Relaxed structures: CoPdSi

One point defect at a time was put into CoPdSi: Si vacancy; Pd vacancy; Si-on-Pd antisite. The perfect cell has 24 atoms. Its lattice was held, and the atoms relaxed.

CoPdSi (P4/nmm), relaxed in vdW-DF3-opt1 (Quantum ESPRESSO):
{"group": "P4/nmm", "origin": 2, "cell": {"a": 3.533, "c": 6.022}, "sites": [["Co", "2a", 0.25, 0.75, 0], ["Pd", "2c", 0.25, 0.25, 0.3693], ["Si", "2c", 0.25, 0.25, 0.7673]]}

A neutral Si vacancy in CoPdSi (P4/nmm), 24-atom cell, spin-polarized, relaxed in r2SCAN (our DFT code):
{"group": "I4mm", "cell": {"a": 7.092, "c": 11.959}, "sites": [["Co", "8d", 0, 0.2326, 0.7553], ["Co", "8d", 0, 0.2556, 0.249], ["Pd", "2a", 0, 0, 0.0673], ["Pd", "2a", 0, 0, 0.5674], ["Pd", "4b", 0, 0.5, 0.0675], ["Pd", "8c", 0.2458, 0.2458, 0.4313], ["Si", "2a", 0, 0, 0.3641], ["Si", "4b", 0, 0.5, 0.3695], ["Si", "8c", 0.2469, 0.2469, 0.1294]]}

A neutral Si vacancy in CoPdSi (P4/nmm), 24-atom cell, spin-polarized, relaxed in PBEsol (our DFT code):
{"group": "I4mm", "cell": {"a": 7.022, "c": 12.03}, "sites": [["Co", "8d", 0, 0.2337, 0.7547], ["Co", "8d", 0, 0.255, 0.249], ["Pd", "2a", 0, 0, 0.0684], ["Pd", "2a", 0, 0, 0.567], ["Pd", "4b", 0, 0.5, 0.067], ["Pd", "8c", 0.2476, 0.2476, 0.4316], ["Si", "2a", 0, 0, 0.3653], ["Si", "4b", 0, 0.5, 0.3687], ["Si", "8c", 0.2483, 0.2483, 0.1298]]}

A neutral Si vacancy in CoPdSi (P4/nmm), 24-atom cell, spin-polarized, relaxed in r2SCAN+rVV10 (our DFT code):
{"group": "I4mm", "cell": {"a": 7.063, "c": 11.95}, "sites": [["Co", "8d", 0, 0.2325, 0.7554], ["Co", "8d", 0, 0.2557, 0.249], ["Pd", "2a", 0, 0, 0.0667], ["Pd", "2a", 0, 0, 0.5672], ["Pd", "4b", 0, 0.5, 0.0676], ["Pd", "8c", 0.2467, 0.2467, 0.4312], ["Si", "2a", 0, 0, 0.3645], ["Si", "4b", 0, 0.5, 0.3698], ["Si", "8c", 0.247, 0.247, 0.1292]]}

A neutral Pd vacancy in CoPdSi (P4/nmm), 24-atom cell, relaxed in r2SCAN (our DFT code):
{"group": "I4mm", "cell": {"a": 7.092, "c": 11.959}, "sites": [["Co", "8d", 0, 0.2498, 0.2496], ["Co", "8d", 0, 0.2499, 0.7502], ["Pd", "2a", 0, 0, 0.5638], ["Pd", "4b", 0, 0.5, 0.0664], ["Pd", "8c", 0.2452, 0.2452, 0.9346], ["Si", "2a", 0, 0, 0.3636], ["Si", "2a", 0, 0, 0.8661], ["Si", "4b", 0, 0.5, 0.3666], ["Si", "8c", 0.2483, 0.2483, 0.1343]]}

A neutral Pd vacancy in CoPdSi (P4/nmm), 24-atom cell, relaxed in PBEsol (our DFT code):
{"group": "I4mm", "cell": {"a": 7.022, "c": 12.03}, "sites": [["Co", "8d", 0, 0.2494, 0.7501], ["Co", "8d", 0, 0.2498, 0.2498], ["Pd", "2a", 0, 0, 0.5647], ["Pd", "4b", 0, 0.5, 0.0664], ["Pd", "8c", 0.2458, 0.2458, 0.9342], ["Si", "2a", 0, 0, 0.366], ["Si", "2a", 0, 0, 0.8691], ["Si", "4b", 0, 0.5, 0.368], ["Si", "8c", 0.2478, 0.2478, 0.1323]]}

A neutral Pd vacancy in CoPdSi (P4/nmm), 24-atom cell, relaxed in r2SCAN+rVV10 (our DFT code):
{"group": "I4mm", "cell": {"a": 7.063, "c": 11.95}, "sites": [["Co", "8d", 0, 0.2496, 0.7501], ["Co", "8d", 0, 0.2497, 0.2498], ["Pd", "2a", 0, 0, 0.5642], ["Pd", "4b", 0, 0.5, 0.0664], ["Pd", "8c", 0.2452, 0.2452, 0.9344], ["Si", "2a", 0, 0, 0.3644], ["Si", "2a", 0, 0, 0.8673], ["Si", "4b", 0, 0.5, 0.3668], ["Si", "8c", 0.2479, 0.2479, 0.1337]]}

A neutral Si-on-Pd antisite in CoPdSi (P4/nmm), 24-atom cell, relaxed in r2SCAN (our DFT code):
{"group": "I4mm", "cell": {"a": 7.092, "c": 11.959}, "sites": [["Co", "8d", 0, 0.2485, 0.7581], ["Co", "8d", 0, 0.251, 0.2373], ["Pd", "2a", 0, 0, 0.5653], ["Pd", "4b", 0, 0.5, 0.0639], ["Pd", "8c", 0.2341, 0.2341, 0.4297], ["Si", "2a", 0, 0, 0.1068], ["Si", "2a", 0, 0, 0.3553], ["Si", "2a", 0, 0, 0.8839], ["Si", "4b", 0, 0.5, 0.366], ["Si", "8c", 0.2368, 0.2368, 0.6322]]}

A neutral Si-on-Pd antisite in CoPdSi (P4/nmm), 24-atom cell, relaxed in PBEsol (our DFT code):
{"group": "I4mm", "cell": {"a": 7.022, "c": 12.03}, "sites": [["Co", "8d", 0, 0.2477, 0.7579], ["Co", "8d", 0, 0.252, 0.2381], ["Pd", "2a", 0, 0, 0.5634], ["Pd", "4b", 0, 0.5, 0.0639], ["Pd", "8c", 0.2365, 0.2365, 0.4297], ["Si", "2a", 0, 0, 0.1062], ["Si", "2a", 0, 0, 0.3563], ["Si", "2a", 0, 0, 0.8857], ["Si", "4b", 0, 0.5, 0.3675], ["Si", "8c", 0.2366, 0.2366, 0.6307]]}

A neutral Si-on-Pd antisite in CoPdSi (P4/nmm), 24-atom cell, relaxed in vdW-DF3-opt1 (Quantum ESPRESSO):
{"group": "I4mm", "cell": {"a": 7.066, "c": 12.045}, "sites": [["Co", "8d", 0, 0.2478, 0.7582], ["Co", "8d", 0, 0.2516, 0.2376], ["Pd", "2a", 0, 0, 0.5636], ["Pd", "4b", 0, 0.5, 0.0636], ["Pd", "8c", 0.2362, 0.2362, 0.43], ["Si", "2a", 0, 0, 0.1055], ["Si", "2a", 0, 0, 0.3556], ["Si", "2a", 0, 0, 0.8852], ["Si", "4b", 0, 0.5, 0.3665], ["Si", "8c", 0.2362, 0.2362, 0.6316]]}

A neutral Si-on-Pd antisite in CoPdSi (P4/nmm), 24-atom cell, relaxed in r2SCAN+rVV10 (our DFT code):
{"group": "I4mm", "cell": {"a": 7.063, "c": 11.95}, "sites": [["Co", "8d", 0, 0.2483, 0.758], ["Co", "8d", 0, 0.2512, 0.2375], ["Pd", "2a", 0, 0, 0.5651], ["Pd", "4b", 0, 0.5, 0.0639], ["Pd", "8c", 0.2344, 0.2344, 0.4296], ["Si", "2a", 0, 0, 0.1064], ["Si", "2a", 0, 0, 0.3554], ["Si", "2a", 0, 0, 0.8847], ["Si", "4b", 0, 0.5, 0.3663], ["Si", "8c", 0.2369, 0.2369, 0.6318]]}
